Relaxed structures: In13SnP8As4Sb2

A second Sn atom was put on In sites at different distances from the first, in Sn-doped In7P4As2Sb. All runs used one cell of 28 atoms, in which the atoms and the lattice relaxed.

In13SnP8As4Sb2 (C2), relaxed in r2SCAN:
{"group": "C2", "cell": {"a": 6.09, "b": 42.345, "c": 6.091, "beta": 90.05}, "sites": [["As", "4c", 0.2496, 0.5354, 0.7497], ["As", "4c", 0.25, 0.8952, 0.25], ["In", "2a", 0, 0.2911, 0], ["In", "2a", 0, 0.4313, 0], ["In", "2a", 0, 0.5712, 0], ["In", "2a", 0, 0.7083, 0], ["In", "2a", 0, 0.8591, 0], ["In", "2a", 0, 0.999, 0], ["In", "2b", 0, 0.0712, 0.5], ["In", "2b", 0, 0.2083, 0.5], ["In", "2b", 0, 0.3591, 0.5], ["In", "2b", 0, 0.4989, 0.5], ["In", "2b", 0, 0.6397, 0.5], ["In", "2b", 0, 0.7914, 0.5], ["In", "2b", 0, 0.9313, 0.5], ["P", "4c", 0.2488, 0.6738, 0.7488], ["P", "4c", 0.2492, 0.6057, 0.2507], ["P", "4c", 0.2497, 0.3251, 0.2497], ["P", "4c", 0.2499, 0.9653, 0.7502], ["Sb", "4c", 0.2493, 0.7496, 0.2506], ["Sn", "2a", 0, 0.1398, 0]]}

In13SnP8As4Sb2 (C2), relaxed in PBEsol:
{"group": "C2", "cell": {"a": 6.06, "b": 42.174, "c": 6.06, "beta": 90.08}, "sites": [["As", "4c", 0.2495, 0.5354, 0.7495], ["As", "4c", 0.25, 0.8952, 0.2501], ["In", "2a", 0, 0.2911, 0], ["In", "2a", 0, 0.4313, 0], ["In", "2a", 0, 0.5713, 0], ["In", "2a", 0, 0.7083, 0], ["In", "2a", 0, 0.859, 0], ["In", "2a", 0, 0.999, 0], ["In", "2b", 0, 0.0713, 0.5], ["In", "2b", 0, 0.2083, 0.5], ["In", "2b", 0, 0.359, 0.5], ["In", "2b", 0, 0.4988, 0.5], ["In", "2b", 0, 0.6398, 0.5], ["In", "2b", 0, 0.7914, 0.5], ["In", "2b", 0, 0.9313, 0.5], ["P", "4c", 0.2489, 0.6739, 0.7489], ["P", "4c", 0.2492, 0.6057, 0.2508], ["P", "4c", 0.2496, 0.325, 0.2496], ["P", "4c", 0.2498, 0.9653, 0.7503], ["Sb", "4c", 0.2492, 0.7496, 0.2508], ["Sn", "2a", 0, 0.1398, 0]]}

In6SnP4As2Sb (C2), close pair, relaxed in r2SCAN:
{"group": "C2", "cell": {"a": 6.101, "b": 42.396, "c": 6.125, "beta": 91.1}, "sites": [["As", "4c", 0.2494, 0.5353, 0.7513], ["As", "4c", 0.2496, 0.8959, 0.2495], ["In", "2a", 0, 0.2919, 0], ["In", "2a", 0, 0.4315, 0], ["In", "2a", 0, 0.5709, 0], ["In", "2a", 0, 0.7075, 0], ["In", "2a", 0, 0.8595, 0], ["In", "2a", 0, 0.9986, 0], ["In", "2b", 0, 0.0702, 0.5], ["In", "2b", 0, 0.3597, 0.5], ["In", "2b", 0, 0.4988, 0.5], ["In", "2b", 0, 0.6389, 0.5], ["In", "2b", 0, 0.7921, 0.5], ["In", "2b", 0, 0.9314, 0.5], ["P", "4c", 0.2458, 0.6734, 0.7568], ["P", "4c", 0.2478, 0.6051, 0.2553], ["P", "4c", 0.2493, 0.3261, 0.2501], ["P", "4c", 0.25, 0.4656, 0.2505], ["Sb", "4c", 0.2475, 0.7505, 0.2486], ["Sn", "2a", 0, 0.1378, 0], ["Sn", "2b", 0, 0.207, 0.5]]}

In6SnP4As2Sb (C2), close pair, relaxed in PBEsol:
{"group": "C2", "cell": {"a": 6.074, "b": 42.189, "c": 6.093, "beta": 90.97}, "sites": [["As", "4c", 0.2496, 0.5354, 0.751], ["As", "4c", 0.2496, 0.8958, 0.2495], ["In", "2a", 0, 0.2918, 0], ["In", "2a", 0, 0.4315, 0], ["In", "2a", 0, 0.571, 0], ["In", "2a", 0, 0.7071, 0], ["In", "2a", 0, 0.8593, 0], ["In", "2a", 0, 0.9986, 0], ["In", "2b", 0, 0.0705, 0.5], ["In", "2b", 0, 0.3596, 0.5], ["In", "2b", 0, 0.4988, 0.5], ["In", "2b", 0, 0.639, 0.5], ["In", "2b", 0, 0.7921, 0.5], ["In", "2b", 0, 0.9314, 0.5], ["P", "4c", 0.2471, 0.6736, 0.7541], ["P", "4c", 0.2472, 0.6053, 0.2547], ["P", "4c", 0.2492, 0.3259, 0.25], ["P", "4c", 0.2499, 0.4656, 0.2504], ["Sb", "4c", 0.2462, 0.7503, 0.2476], ["Sn", "2a", 0, 0.138, 0], ["Sn", "2b", 0, 0.2073, 0.5]]}

In6SnP4As2Sb (C2), middle pair, relaxed in r2SCAN:
{"group": "C2", "cell": {"a": 6.112, "b": 42.481, "c": 6.113, "beta": 90.1}, "sites": [["As", "4c", 0.2476, 0.5358, 0.7477], ["As", "4c", 0.2496, 0.8946, 0.249], ["In", "2a", 0, 0.2913, 0], ["In", "2a", 0, 0.4303, 0], ["In", "2a", 0, 0.5721, 0], ["In", "2a", 0, 0.7086, 0], ["In", "2a", 0, 0.8583, 0], ["In", "2b", 0, 0.0721, 0.5], ["In", "2b", 0, 0.2088, 0.5], ["In", "2b", 0, 0.3587, 0.5], ["In", "2b", 0, 0.4987, 0.5], ["In", "2b", 0, 0.6401, 0.5], ["In", "2b", 0, 0.7909, 0.5], ["In", "2b", 0, 0.9302, 0.5], ["P", "4c", 0.2461, 0.6747, 0.7458], ["P", "4c", 0.2465, 0.4644, 0.2538], ["P", "4c", 0.2484, 0.606, 0.2514], ["P", "4c", 0.25, 0.8249, 0.7489], ["Sb", "4c", 0.2494, 0.2499, 0.7511], ["Sn", "2a", 0, 0.1408, 0], ["Sn", "2a", 0, 0.9985, 0]]}

In6SnP4As2Sb (C2), middle pair, relaxed in PBEsol:
{"group": "C2", "cell": {"a": 6.084, "b": 42.264, "c": 6.082, "beta": 90.12}, "sites": [["As", "4c", 0.2474, 0.5358, 0.7476], ["As", "4c", 0.25, 0.8946, 0.2497], ["In", "2a", 0, 0.2912, 0], ["In", "2a", 0, 0.4305, 0], ["In", "2a", 0, 0.5722, 0], ["In", "2a", 0, 0.7085, 0], ["In", "2a", 0, 0.8584, 0], ["In", "2b", 0, 0.0722, 0.5], ["In", "2b", 0, 0.2086, 0.5], ["In", "2b", 0, 0.3585, 0.5], ["In", "2b", 0, 0.4986, 0.5], ["In", "2b", 0, 0.6402, 0.5], ["In", "2b", 0, 0.791, 0.5], ["In", "2b", 0, 0.9304, 0.5], ["P", "4c", 0.2475, 0.6745, 0.7473], ["P", "4c", 0.2479, 0.4646, 0.2524], ["P", "4c", 0.2485, 0.6061, 0.2513], ["P", "4c", 0.25, 0.8248, 0.7496], ["Sb", "4c", 0.25, 0.7497, 0.2496], ["Sn", "2a", 0, 0.1406, 0], ["Sn", "2a", 0, 0.9987, 0]]}

In6SnP4As2Sb (C2), far pair, relaxed in r2SCAN:
{"group": "C2", "cell": {"a": 6.123, "b": 42.289, "c": 6.122, "beta": 90.16}, "sites": [["As", "4c", 0.248, 0.0358, 0.2481], ["As", "4c", 0.2499, 0.3948, 0.7499], ["In", "2a", 0, 0.291, 0], ["In", "2a", 0, 0.4305, 0], ["In", "2a", 0, 0.5722, 0], ["In", "2a", 0, 0.7083, 0], ["In", "2a", 0, 0.8586, 0], ["In", "2a", 0, 0.9987, 0], ["In", "2b", 0, 0.0722, 0.5], ["In", "2b", 0, 0.2083, 0.5], ["In", "2b", 0, 0.3585, 0.5], ["In", "2b", 0, 0.6402, 0.5], ["In", "2b", 0, 0.791, 0.5], ["In", "2b", 0, 0.9306, 0.5], ["P", "4c", 0.2478, 0.9649, 0.7524], ["P", "4c", 0.2482, 0.6741, 0.7482], ["P", "4c", 0.2483, 0.6062, 0.2517], ["P", "4c", 0.2499, 0.8249, 0.7502], ["Sb", "4c", 0.2499, 0.7496, 0.2502], ["Sn", "2a", 0, 0.1402, 0], ["Sn", "2b", 0, 0.4988, 0.5]]}

In6SnP4As2Sb (C2), far pair, relaxed in PBEsol:
{"group": "C2", "cell": {"a": 6.093, "b": 42.065, "c": 6.092, "beta": 90.09}, "sites": [["As", "4c", 0.2479, 0.0359, 0.2479], ["As", "4c", 0.2498, 0.8948, 0.2498], ["In", "2a", 0, 0.2909, 0], ["In", "2a", 0, 0.4307, 0], ["In", "2a", 0, 0.5724, 0], ["In", "2a", 0, 0.7082, 0], ["In", "2a", 0, 0.8585, 0], ["In", "2a", 0, 0.9987, 0], ["In", "2b", 0, 0.0724, 0.5], ["In", "2b", 0, 0.2082, 0.5], ["In", "2b", 0, 0.3585, 0.5], ["In", "2b", 0, 0.6402, 0.5], ["In", "2b", 0, 0.7911, 0.5], ["In", "2b", 0, 0.9307, 0.5], ["P", "4c", 0.248, 0.6741, 0.748], ["P", "4c", 0.2483, 0.965, 0.7519], ["P", "4c", 0.2483, 0.6061, 0.2517], ["P", "4c", 0.2499, 0.3248, 0.2498], ["Sb", "4c", 0.2496, 0.7495, 0.2504], ["Sn", "2a", 0, 0.1402, 0], ["Sn", "2b", 0, 0.499, 0.5]]}
